Relaxed structures: CsBC4N4

In CsBC4N4, one B atom in 4 was replaced by Ge or Cd. All runs used one cell of 40 atoms, in which the atoms and the lattice relaxed.

CsBC4N4 (C2/c), relaxed in r2SCAN (our DFT code):
{"group": "C2/c", "cell": {"a": 10.389, "b": 15.187, "c": 7.346, "beta": 135.0}, "sites": [["B", "4e", 0, 0.125, 0.25], ["C", "8f", 0.1084, 0.1844, 0.2177], ["C", "8f", 0.1407, 0.0656, 0.4991], ["Cs", "4e", 0, 0.375, 0.75], ["N", "8f", 0.189, 0.2261, 0.1946], ["N", "8f", 0.2444, 0.0239, 0.6834]]}

CsBC4N4 (C2/c), relaxed in BEEF-vdW (VASP):
{"group": "C2/c", "cell": {"a": 10.569, "b": 15.786, "c": 7.476, "beta": 134.96}, "sites": [["B", "4e", 0, 0.1251, 0.25], ["C", "8f", 0.1009, 0.1824, 0.2075], ["C", "8f", 0.1433, 0.0678, 0.4941], ["Cs", "4e", 0, 0.375, 0.75], ["N", "8f", 0.1761, 0.2227, 0.1762], ["N", "8f", 0.2498, 0.0275, 0.6757]]}

Ge substituting for B in CsBC4N4 (C2/c), 1 in 4, spin-polarized, relaxed in r2SCAN (our DFT code):
{"group": "C2", "cell": {"a": 10.48, "b": 15.317, "c": 10.495, "beta": 90.88}, "sites": [["B", "2a", 0, 0.5015, 0], ["B", "4c", 0.2463, 0.2489, 0.7542], ["C", "4c", 0.0161, 0.56, 0.8765], ["C", "4c", 0.0343, 0.078, 0.3612], ["C", "4c", 0.1228, 0.308, 0.7378], ["C", "4c", 0.1238, 0.4429, 0.0176], ["C", "4c", 0.13, 0.8079, 0.2288], ["C", "4c", 0.1421, 0.9241, 0.4947], ["C", "4c", 0.2327, 0.19, 0.8776], ["C", "4c", 0.2378, 0.6893, 0.3683], ["Cs", "2a", 0, 0.0014, 0], ["Cs", "2b", 0, 0.4992, 0.5], ["Cs", "4c", 0.2431, 0.7532, 0.7538], ["Ge", "2b", 0, 0.0015, 0.5], ["N", "4c", 0.0282, 0.6005, 0.7847], ["N", "4c", 0.032, 0.3501, 0.7267], ["N", "4c", 0.0336, 0.1141, 0.2637], ["N", "4c", 0.0389, 0.8496, 0.2173], ["N", "4c", 0.2159, 0.4022, 0.0302], ["N", "4c", 0.2243, 0.1484, 0.9688], ["N", "4c", 0.2254, 0.6464, 0.4578], ["N", "4c", 0.2353, 0.8847, 0.5142]]}

Ge substituting for B in CsBC4N4 (C2/c), 1 in 4, spin-polarized, relaxed in BEEF-vdW (VASP):
{"group": "C2", "cell": {"a": 10.675, "b": 15.954, "c": 10.679, "beta": 90.63}, "sites": [["B", "2a", 0, 0.5012, 0], ["B", "4c", 0.248, 0.2495, 0.7535], ["C", "4c", 0.0212, 0.5576, 0.8789], ["C", "4c", 0.041, 0.0741, 0.3645], ["C", "4c", 0.1214, 0.4447, 0.0222], ["C", "4c", 0.1265, 0.3062, 0.7336], ["C", "4c", 0.1312, 0.8067, 0.2243], ["C", "4c", 0.1411, 0.9255, 0.502], ["C", "4c", 0.2295, 0.1919, 0.8736], ["C", "4c", 0.2305, 0.6929, 0.3674], ["Cs", "2a", 0, 0.0013, 0], ["Cs", "2b", 0, 0.5, 0.5], ["Cs", "4c", 0.2432, 0.7527, 0.7565], ["Ge", "2b", 0, 0.0001, 0.5], ["N", "4c", 0.0367, 0.3466, 0.7196], ["N", "4c", 0.0373, 0.5966, 0.7884], ["N", "4c", 0.0416, 0.8471, 0.2088], ["N", "4c", 0.0446, 0.1092, 0.2681], ["N", "4c", 0.2121, 0.4056, 0.0386], ["N", "4c", 0.2137, 0.6522, 0.4562], ["N", "4c", 0.2165, 0.1511, 0.9628], ["N", "4c", 0.2331, 0.8886, 0.5275]]}

Ge substituting for B in CsBC4N4 (C2/c), 1 in 4, spin-polarized, relaxed in HSE06 (our DFT code):
{"group": "C2", "cell": {"a": 10.649, "b": 15.862, "c": 10.68, "beta": 90.99}, "sites": [["B", "2a", 0, 0.5032, 0], ["B", "4c", 0.248, 0.2494, 0.753], ["C", "4c", 0.024, 0.5596, 0.8802], ["C", "4c", 0.0444, 0.0733, 0.367], ["C", "4c", 0.1205, 0.4467, 0.0256], ["C", "4c", 0.1273, 0.306, 0.7293], ["C", "4c", 0.1319, 0.8067, 0.223], ["C", "4c", 0.1397, 0.9234, 0.5004], ["C", "4c", 0.2264, 0.1933, 0.8735], ["C", "4c", 0.2288, 0.6909, 0.3647], ["Cs", "2a", 0, 0.0033, 0], ["Cs", "2b", 0, 0.4979, 0.5], ["Cs", "4c", 0.2438, 0.7539, 0.757], ["Ge", "2b", 0, 0.9991, 0.5], ["N", "4c", 0.0384, 0.346, 0.7135], ["N", "4c", 0.0422, 0.5982, 0.7914], ["N", "4c", 0.0436, 0.847, 0.205], ["N", "4c", 0.0527, 0.1085, 0.2725], ["N", "4c", 0.2099, 0.4078, 0.0445], ["N", "4c", 0.2106, 0.1537, 0.962], ["N", "4c", 0.2109, 0.6485, 0.4498], ["N", "4c", 0.2299, 0.8853, 0.5236]]}

Cd substituting for B in CsBC4N4 (C2/c), 1 in 4, spin-polarized, relaxed in r2SCAN (our DFT code):
{"group": "C2", "cell": {"a": 10.55, "b": 15.529, "c": 10.558, "beta": 92.35}, "sites": [["B", "2b", 0, 0.0046, 0.5], ["B", "4c", 0.2457, 0.7481, 0.2449], ["C", "4c", 0.0099, 0.4129, 0.8411], ["C", "4c", 0.0199, 0.9464, 0.6228], ["C", "4c", 0.1231, 0.0619, 0.4848], ["C", "4c", 0.1257, 0.6878, 0.2609], ["C", "4c", 0.1306, 0.1908, 0.7656], ["C", "4c", 0.1551, 0.5854, 0.959], ["C", "4c", 0.2257, 0.8049, 0.1206], ["C", "4c", 0.2399, 0.3084, 0.6338], ["Cd", "2a", 0, 0.5005, 0], ["Cs", "2a", 0, 0.0018, 0], ["Cs", "2b", 0, 0.5002, 0.5], ["Cs", "4c", 0.2477, 0.7545, 0.7305], ["N", "4c", 0.0071, 0.3749, 0.2527], ["N", "4c", 0.0341, 0.9055, 0.7135], ["N", "4c", 0.0381, 0.6447, 0.2745], ["N", "4c", 0.0405, 0.1493, 0.7727], ["N", "4c", 0.2128, 0.8463, 0.0302], ["N", "4c", 0.2153, 0.1006, 0.4735], ["N", "4c", 0.2307, 0.3513, 0.5446], ["N", "4c", 0.2499, 0.6229, 0.9537]]}

Cd substituting for B in CsBC4N4 (C2/c), 1 in 4, spin-polarized, relaxed in PBEsol (our DFT code):
{"group": "C2", "cell": {"a": 10.508, "b": 15.478, "c": 10.56, "beta": 92.31}, "sites": [["B", "2b", 0, 0.0037, 0.5], ["B", "4c", 0.2455, 0.749, 0.2465], ["C", "4c", 0.0084, 0.4129, 0.8418], ["C", "4c", 0.023, 0.9457, 0.6222], ["C", "4c", 0.1227, 0.0609, 0.4817], ["C", "4c", 0.125, 0.6895, 0.2652], ["C", "4c", 0.1319, 0.191, 0.7679], ["C", "4c", 0.1518, 0.5837, 0.9545], ["C", "4c", 0.2235, 0.8064, 0.1234], ["C", "4c", 0.2361, 0.3086, 0.6321], ["Cd", "2a", 0, 0.4988, 0], ["Cs", "2a", 0, 0.0029, 0], ["Cs", "2b", 0, 0.5, 0.5], ["Cs", "4c", 0.2492, 0.7544, 0.73], ["N", "4c", 0.0091, 0.3752, 0.253], ["N", "4c", 0.0362, 0.6468, 0.2813], ["N", "4c", 0.0401, 0.9048, 0.7135], ["N", "4c", 0.042, 0.1484, 0.7785], ["N", "4c", 0.2087, 0.8482, 0.0327], ["N", "4c", 0.2156, 0.0999, 0.4679], ["N", "4c", 0.2244, 0.3507, 0.5413], ["N", "4c", 0.2473, 0.6212, 0.9457]]}

Cd substituting for B in CsBC4N4 (C2/c), 1 in 4, spin-polarized, relaxed in BEEF-vdW (VASP):
{"group": "C2", "cell": {"a": 10.763, "b": 16.109, "c": 10.765, "beta": 91.98}, "sites": [["B", "2b", 0, 0.0043, 0.5], ["B", "4c", 0.2442, 0.749, 0.2455], ["C", "4c", 0.0002, 0.4136, 0.8388], ["C", "4c", 0.0234, 0.9482, 0.6205], ["C", "4c", 0.1204, 0.0598, 0.4804], ["C", "4c", 0.1264, 0.6913, 0.2669], ["C", "4c", 0.1349, 0.1931, 0.7685], ["C", "4c", 0.1543, 0.5811, 0.9527], ["C", "4c", 0.2212, 0.803, 0.1227], ["C", "4c", 0.2381, 0.3082, 0.6364], ["Cd", "2a", 0, 0.4982, 0], ["Cs", "2a", 0, 0.0006, 0], ["Cs", "2b", 0, 0.5019, 0.5], ["Cs", "4c", 0.2447, 0.7539, 0.7284], ["N", "4c", 0.0206, 0.3779, 0.2544], ["N", "4c", 0.0402, 0.6501, 0.2853], ["N", "4c", 0.0404, 0.9088, 0.7101], ["N", "4c", 0.0465, 0.1525, 0.779], ["N", "4c", 0.206, 0.8422, 0.0325], ["N", "4c", 0.211, 0.0975, 0.4658], ["N", "4c", 0.2264, 0.3503, 0.5489], ["N", "4c", 0.248, 0.6168, 0.9421]]}
